Relaxed structures: MoNi14Ga

In MoNi14Ga, one Ni atom in 28 (site 1 of 5) was replaced by Co, Cu or Pt. All runs used one cell of 32 atoms, in which the atoms and the lattice relaxed.

Co substituting for Ni (site 1 of 5) in MoNi14Ga (P4/mmm), 1 in 28, spin-polarized, relaxed in r2SCAN:
{"group": "I4/mmm", "cell": {"a": 7.049, "c": 14.084}, "sites": [["Co", "2a", 0, 0, 0], ["Ga", "4d", 0, 0.5, 0.25], ["Mo", "4e", 0, 0, 0.2506], ["Ni", "2b", 0, 0, 0.5], ["Ni", "4c", 0, 0.5, 0], ["Ni", "8f", 0.25, 0.25, 0.25], ["Ni", "8h", 0.2496, 0.2496, 0], ["Ni", "16n", 0, 0.2495, 0.1227], ["Ni", "16n", 0, 0.2505, 0.3777]]}

Co substituting for Ni (site 1 of 5) in MoNi14Ga (P4/mmm), 1 in 28, spin-polarized, relaxed in PBEsol:
{"group": "I4/mmm", "cell": {"a": 7.026, "c": 14.004}, "sites": [["Co", "2a", 0, 0, 0], ["Ga", "4d", 0, 0.5, 0.25], ["Mo", "4e", 0, 0, 0.2508], ["Ni", "2b", 0, 0, 0.5], ["Ni", "4c", 0, 0.5, 0], ["Ni", "8f", 0.25, 0.25, 0.25], ["Ni", "8h", 0.2496, 0.2496, 0], ["Ni", "16n", 0, 0.2486, 0.1225], ["Ni", "16n", 0, 0.2501, 0.3773]]}

Cu substituting for Ni (site 1 of 5) in MoNi14Ga (P4/mmm), 1 in 28, spin-polarized, relaxed in r2SCAN:
{"group": "I4/mmm", "cell": {"a": 7.061, "c": 14.044}, "sites": [["Cu", "2a", 0, 0, 0], ["Ga", "4d", 0, 0.5, 0.25], ["Mo", "4e", 0, 0, 0.2491], ["Ni", "2b", 0, 0, 0.5], ["Ni", "4c", 0, 0.5, 0], ["Ni", "8f", 0.25, 0.25, 0.25], ["Ni", "8h", 0.2485, 0.2485, 0.5], ["Ni", "16n", 0, 0.2498, 0.3773], ["Ni", "16n", 0, 0.2518, 0.1231]]}

Cu substituting for Ni (site 1 of 5) in MoNi14Ga (P4/mmm), 1 in 28, spin-polarized, relaxed in PBEsol:
{"group": "I4/mmm", "cell": {"a": 7.034, "c": 13.992}, "sites": [["Cu", "2a", 0, 0, 0], ["Ga", "4d", 0, 0.5, 0.25], ["Mo", "4e", 0, 0, 0.2491], ["Ni", "2b", 0, 0, 0.5], ["Ni", "4c", 0, 0.5, 0], ["Ni", "8f", 0.25, 0.25, 0.25], ["Ni", "8h", 0.2485, 0.2485, 0.5], ["Ni", "16n", 0, 0.2495, 0.3769], ["Ni", "16n", 0, 0.2516, 0.1235]]}

Pt substituting for Ni (site 1 of 5) in MoNi14Ga (P4/mmm), 1 in 28, spin-polarized, relaxed in r2SCAN:
{"group": "I4/mmm", "cell": {"a": 7.087, "c": 14.14}, "sites": [["Ga", "4d", 0, 0.5, 0.25], ["Mo", "4e", 0, 0, 0.2494], ["Ni", "2b", 0, 0, 0.5], ["Ni", "4c", 0, 0.5, 0], ["Ni", "8f", 0.25, 0.25, 0.25], ["Ni", "8h", 0.2459, 0.2459, 0.5], ["Ni", "16n", 0, 0.2486, 0.3772], ["Ni", "16n", 0, 0.2555, 0.1249], ["Pt", "2a", 0, 0, 0]]}

Pt substituting for Ni (site 1 of 5) in MoNi14Ga (P4/mmm), 1 in 28, spin-polarized, relaxed in PBEsol:
{"group": "I4/mmm", "cell": {"a": 7.059, "c": 14.072}, "sites": [["Ga", "4d", 0, 0.5, 0.25], ["Mo", "4e", 0, 0, 0.2496], ["Ni", "2b", 0, 0, 0.5], ["Ni", "4c", 0, 0.5, 0], ["Ni", "8f", 0.25, 0.25, 0.25], ["Ni", "8h", 0.2461, 0.2461, 0.5], ["Ni", "16n", 0, 0.2483, 0.3765], ["Ni", "16n", 0, 0.2545, 0.1252], ["Pt", "2a", 0, 0, 0]]}
